Relaxed structures: Ga4C3

In Ga4C3, every Ga atom was replaced by Al or Zn. Each began in the structure of Ga4C3, and the atoms and the lattice relaxed within its symmetry.

Al4C3 (R-3m), held on the lattice of Ga4C3, relaxed in PBE (VASP):
{"group": "R-3m", "cell": {"a": 3.402, "c": 26.659}, "sites": [["Al", "6c", 0, 0, 0.1289], ["Al", "6c", 0, 0, 0.2935], ["C", "3a", 0, 0, 0], ["C", "6c", 0, 0, 0.218]]}
